Relaxed structures: Ti5AuIn4

One point defect at a time was put into Ti5AuIn4: In-on-Ti antisite (site 2 of 3); In vacancy (site 1 of 2); H interstitial. The perfect cell has 40 atoms. Its lattice was held, and the atoms relaxed.

Ti5AuIn4 (P4/mmm), relaxed in PBEsol:
{"group": "P4/mmm", "cell": {"a": 2.944, "c": 20.738}, "sites": [["Au", "1d", 0.5, 0.5, 0.5], ["In", "2h", 0.5, 0.5, 0.1022], ["In", "2h", 0.5, 0.5, 0.3067], ["Ti", "1a", 0, 0, 0], ["Ti", "2g", 0, 0, 0.2043], ["Ti", "2g", 0, 0, 0.4092]]}

A neutral In-on-Ti antisite (site 2 of 3) in Ti5AuIn4 (P4/mmm), 40-atom cell, relaxed in r2SCAN:
{"group": "I4mm", "cell": {"a": 5.936, "c": 41.924}, "sites": [["Au", "8c", 0.2492, 0.2492, 0.2509], ["In", "2a", 0, 0, 0.1023], ["In", "8c", 0.2464, 0.2464, 0.6553], ["In", "8c", 0.2467, 0.2467, 0.5491], ["In", "8c", 0.2494, 0.2494, 0.948], ["In", "8c", 0.2499, 0.2499, 0.8467], ["Ti", "2a", 0, 0, 0.2061], ["Ti", "2a", 0, 0, 0.2961], ["Ti", "2a", 0, 0, 0.3978], ["Ti", "2a", 0, 0, 0.4973], ["Ti", "2a", 0, 0, 0.6021], ["Ti", "2a", 0, 0, 0.7074], ["Ti", "2a", 0, 0, 0.7959], ["Ti", "2a", 0, 0, 0.8978], ["Ti", "2a", 0, 0, 0.9983], ["Ti", "4b", 0, 0.5, 0.1021], ["Ti", "4b", 0, 0.5, 0.2049], ["Ti", "4b", 0, 0.5, 0.2959], ["Ti", "4b", 0, 0.5, 0.3972], ["Ti", "4b", 0, 0.5, 0.4994]]}

A neutral In-on-Ti antisite (site 2 of 3) in Ti5AuIn4 (P4/mmm), 40-atom cell, relaxed in PBEsol:
{"group": "I4mm", "cell": {"a": 5.888, "c": 41.476}, "sites": [["Au", "8c", 0.2492, 0.2492, 0.2509], ["In", "2a", 0, 0, 0.1023], ["In", "8c", 0.2464, 0.2464, 0.6553], ["In", "8c", 0.2467, 0.2467, 0.5491], ["In", "8c", 0.2494, 0.2494, 0.948], ["In", "8c", 0.25, 0.25, 0.8467], ["Ti", "2a", 0, 0, 0.2061], ["Ti", "2a", 0, 0, 0.2961], ["Ti", "2a", 0, 0, 0.3977], ["Ti", "2a", 0, 0, 0.4973], ["Ti", "2a", 0, 0, 0.6021], ["Ti", "2a", 0, 0, 0.7074], ["Ti", "2a", 0, 0, 0.796], ["Ti", "2a", 0, 0, 0.8977], ["Ti", "2a", 0, 0, 0.9983], ["Ti", "4b", 0, 0.5, 0.1021], ["Ti", "4b", 0, 0.5, 0.2051], ["Ti", "4b", 0, 0.5, 0.2959], ["Ti", "4b", 0, 0.5, 0.3973], ["Ti", "4b", 0, 0.5, 0.4992]]}

A neutral In vacancy (site 1 of 2) in Ti5AuIn4 (P4/mmm), 40-atom cell, relaxed in r2SCAN:
{"group": "I4mm", "cell": {"a": 5.936, "c": 41.924}, "sites": [["Au", "2a", 0, 0, 0.5002], ["Au", "2a", 0, 0, 0], ["Au", "4b", 0, 0.5, 0.499], ["In", "2a", 0, 0, 0.0971], ["In", "2a", 0, 0, 0.2006], ["In", "2a", 0, 0, 0.4018], ["In", "2a", 0, 0, 0.5972], ["In", "2a", 0, 0, 0.7001], ["In", "2a", 0, 0, 0.801], ["In", "2a", 0, 0, 0.9023], ["In", "4b", 0, 0.5, 0.0971], ["In", "4b", 0, 0.5, 0.2003], ["In", "4b", 0, 0.5, 0.3011], ["In", "4b", 0, 0.5, 0.402], ["Ti", "8c", 0.2487, 0.2487, 0.3503], ["Ti", "8c", 0.2492, 0.2492, 0.2518], ["Ti", "8c", 0.2496, 0.2496, 0.1491], ["Ti", "8c", 0.2497, 0.2497, 0.0453], ["Ti", "8c", 0.2499, 0.2499, 0.4535]]}

A neutral In vacancy (site 1 of 2) in Ti5AuIn4 (P4/mmm), 40-atom cell, relaxed in PBEsol:
{"group": "I4mm", "cell": {"a": 5.888, "c": 41.476}, "sites": [["Au", "2a", 0, 0, 0.5002], ["Au", "2a", 0, 0, 0.9999], ["Au", "4b", 0, 0.5, 0.4991], ["In", "2a", 0, 0, 0.0971], ["In", "2a", 0, 0, 0.2004], ["In", "2a", 0, 0, 0.402], ["In", "2a", 0, 0, 0.5972], ["In", "2a", 0, 0, 0.7003], ["In", "2a", 0, 0, 0.801], ["In", "2a", 0, 0, 0.9021], ["In", "4b", 0, 0.5, 0.0971], ["In", "4b", 0, 0.5, 0.2003], ["In", "4b", 0, 0.5, 0.3011], ["In", "4b", 0, 0.5, 0.402], ["Ti", "8c", 0.2479, 0.2479, 0.3503], ["Ti", "8c", 0.248, 0.248, 0.2518], ["Ti", "8c", 0.2498, 0.2498, 0.149], ["Ti", "8c", 0.2498, 0.2498, 0.0452], ["Ti", "8c", 0.25, 0.25, 0.4536]]}

A neutral H interstitial in Ti5AuIn4 (P4/mmm), 40-atom cell, relaxed in r2SCAN:
{"group": "I4mm", "cell": {"a": 5.936, "c": 41.924}, "sites": [["Au", "2a", 0, 0, 0.0009], ["Au", "2a", 0, 0, 0.5007], ["Au", "4b", 0, 0.5, 0.0001], ["H", "2a", 0, 0, 0.3525], ["In", "2a", 0, 0, 0.0967], ["In", "2a", 0, 0, 0.1986], ["In", "2a", 0, 0, 0.2976], ["In", "2a", 0, 0, 0.407], ["In", "2a", 0, 0, 0.5967], ["In", "2a", 0, 0, 0.6983], ["In", "2a", 0, 0, 0.8011], ["In", "2a", 0, 0, 0.9033], ["In", "4b", 0, 0.5, 0.0966], ["In", "4b", 0, 0.5, 0.1985], ["In", "4b", 0, 0.5, 0.3009], ["In", "4b", 0, 0.5, 0.4035], ["Ti", "8c", 0.246, 0.246, 0.3522], ["Ti", "8c", 0.2479, 0.2479, 0.9552], ["Ti", "8c", 0.248, 0.248, 0.7492], ["Ti", "8c", 0.2498, 0.2498, 0.1477], ["Ti", "8c", 0.2499, 0.2499, 0.5457]]}

A neutral H interstitial in Ti5AuIn4 (P4/mmm), 40-atom cell, relaxed in PBEsol:
{"group": "I4mm", "cell": {"a": 5.888, "c": 41.476}, "sites": [["Au", "2a", 0, 0, 0.0009], ["Au", "2a", 0, 0, 0.5006], ["Au", "4b", 0, 0.5, 0.0002], ["H", "2a", 0, 0, 0.3523], ["In", "2a", 0, 0, 0.0967], ["In", "2a", 0, 0, 0.1986], ["In", "2a", 0, 0, 0.2976], ["In", "2a", 0, 0, 0.4069], ["In", "2a", 0, 0, 0.5967], ["In", "2a", 0, 0, 0.6983], ["In", "2a", 0, 0, 0.8011], ["In", "2a", 0, 0, 0.9034], ["In", "4b", 0, 0.5, 0.0966], ["In", "4b", 0, 0.5, 0.1984], ["In", "4b", 0, 0.5, 0.3009], ["In", "4b", 0, 0.5, 0.4035], ["Ti", "8c", 0.2468, 0.2468, 0.3522], ["Ti", "8c", 0.2479, 0.2479, 0.9553], ["Ti", "8c", 0.2479, 0.2479, 0.7491], ["Ti", "8c", 0.2498, 0.2498, 0.5456], ["Ti", "8c", 0.2498, 0.2498, 0.1477]]}
